Relaxed structures: Nb3Pd

The crystal structure of Nb3Pd was changed from Pm-3n to P4/mmm or Cmmm. The composition was held, and the atoms and the lattice relaxed within each structure's symmetry.

Nb3Pd (Pm-3n), relaxed in BEEF-vdW (VASP):
{"group": "Pm-3n", "cell": {"a": 5.202}, "sites": [["Nb", "6c", 0, 0.5, 0.25], ["Pd", "2a", 0, 0, 0]]}

Nb3Pd (Pm-3n), relaxed in TPSS (VASP):
{"group": "Pm-3n", "cell": {"a": 5.166}, "sites": [["Nb", "6c", 0, 0.5, 0.25], ["Pd", "2a", 0, 0, 0]]}

Nb3Pd (P4/mmm), unstable to distortion according to a learned potential, relaxed in r2SCAN (our DFT code):
{"group": "P4/mmm", "cell": {"a": 4.539, "c": 3.331}, "sites": [["Nb", "1a", 0, 0, 0], ["Nb", "2e", 0, 0.5, 0.5], ["Pd", "1c", 0.5, 0.5, 0]]}

Nb3Pd (P4/mmm), unstable to distortion according to a learned potential, relaxed in PBEsol (our DFT code):
{"group": "P4/mmm", "cell": {"a": 4.499, "c": 3.31}, "sites": [["Nb", "1a", 0, 0, 0], ["Nb", "2e", 0, 0.5, 0.5], ["Pd", "1c", 0.5, 0.5, 0]]}

Nb3Pd (P4/mmm), unstable to distortion according to a learned potential, relaxed in BEEF-vdW (VASP):
{"group": "P4/mmm", "cell": {"a": 4.575, "c": 3.339}, "sites": [["Nb", "1a", 0, 0, 0], ["Nb", "2e", 0, 0.5, 0.5], ["Pd", "1c", 0.5, 0.5, 0]]}

Nb3Pd (P4/mmm), unstable to distortion according to a learned potential, relaxed in TPSS (VASP):
{"group": "P4/mmm", "cell": {"a": 4.533, "c": 3.325}, "sites": [["Nb", "1a", 0, 0, 0], ["Nb", "2e", 0, 0.5, 0.5], ["Pd", "1c", 0.5, 0.5, 0]]}

Nb3Pd (Cmmm), relaxed in LDA (GPAW):
{"group": "Cmmm", "cell": {"a": 3.367, "b": 4.325, "c": 8.909}, "sites": [["Nb", "2a", 0, 0, 0], ["Nb", "4l", 0, 0.5, 0.2606], ["Pd", "2d", 0, 0, 0.5]]}

Nb3Pd (Cmmm), relaxed in BEEF-vdW (VASP):
{"group": "Cmmm", "cell": {"a": 3.418, "b": 4.458, "c": 9.145}, "sites": [["Nb", "2a", 0, 0, 0], ["Nb", "4l", 0, 0.5, 0.2576], ["Pd", "2d", 0, 0, 0.5]]}

Nb3Pd (Cmmm), relaxed in TPSS (VASP):
{"group": "Cmmm", "cell": {"a": 3.414, "b": 4.409, "c": 9.043}, "sites": [["Nb", "2a", 0, 0, 0], ["Nb", "4l", 0, 0.5, 0.2598], ["Pd", "2d", 0, 0, 0.5]]}
